Computed properties of Ca3Bi3As2PSeS2 (P1)

Ca3Bi3As2PSeS2 was built from CaYAsS (R3m) by replacing 33.3% of the As by P in an ordered pattern, then replacing Y by Bi, then replacing 33.3% of the S by Se in an ordered pattern.

HSE06: hybrid DFT (our DFT code), gave the structure
r2SCAN: meta-GGA DFT (our DFT code), relaxed for itself

Computing times, on virtual CPUs of a shared AMD EPYC server
Method | k-points | One run
HSE06 (our DFT code) | 2×2×2 | 82 s on 1 CPU
r2SCAN (our DFT code) | 4×4×4 | 2.5 min on 1 CPU
GLLB-SC (GPAW) | 4×4×4 | not given
mTASK (VASP) | 4×4×4 | not given
CAM-B3LYP (VASP) | 2×2×2 | not given
One run is the wall time to compute the 12-atom cell from scratch, at fixed geometry with those k-points, plus any analysis of its bands, orbitals and charges, which differs between methods. Semilocal runs correct the energies, forces and stresses of HSE06 (our DFT code) for a coarse k-mesh, and a single run's time leaves them out.

Spin-orbit coupling is left out of the properties listed below, though the crystal holds Bi. The formation energy's elemental references include orthorhombic P and the S8 molecule. The HSE06 k-mesh is coarse, which can put its gap about 0.05 eV off.

The crystal is triclinic (P1). Its primitive cell in extended XYZ format, in Å:
12
Lattice="0.0002 7.1768 0.0008 6.2175 -3.5882 0.0038 -2.0772 -1.1969 -6.965" pbc="T T T"
Se 4.152 -0.012 -5.339
S 2.068 3.593 -5.365
S -0.015 -0.003 -5.368
Ca 4.12 -4.727 -6.855
Ca 2.005 -1.209 -6.848
Ca 0.085 2.341 -6.856
P 4.149 2.376 -1.856
As 2.071 -1.196 -1.82
As -0.014 2.412 -1.821
Bi 4.145 -2.438 -3.341
Bi 2.101 1.223 -3.327
Bi -0.032 4.812 -3.343

Property | Method and value
Band gap (eV) | HSE06 gives 1.44, r2SCAN gives 1.26
Formation energy (eV/atom) | HSE06 gives −0.965, r2SCAN gives −1.049
Volume per atom (Å³) | HSE06 gives 25.89, r2SCAN gives 26.01
Bulk modulus (GPa) | HSE06 gives 53, r2SCAN gives 53

CAM-B3LYP typically makes a semiconductor's gap 2.5 eV too wide. The hybrid CAM-B3LYP in the program VASP disagrees on the band gap, giving 3.73 eV. mTASK in the program VASP disagrees on the band gap, giving 1.86 eV.

At 0 K, PBEsol in our DFT code finds no imaginary vibration at the zone centre.